Relaxed structures: CoAgSnSb

In CoAgSnSb, every Co atom was replaced by Fe, Ni or Pt. Each began in the structure of CoAgSnSb, and the atoms and the lattice relaxed within its symmetry.

PtAgSnSb (Pmn21), held on the lattice of CoAgSnSb, relaxed in PBE:
{"group": "Pmn2_1", "cell": {"a": 3.26, "b": 8.745, "c": 5.547}, "sites": [["Ag", "2a", 0, 0.3403, 0.6516], ["Pt", "2a", 0, 0.8441, 0.8448], ["Sb", "2a", 0, 0.9097, 0.3558], ["Sn", "2a", 0, 0.3871, 0.1478]]}
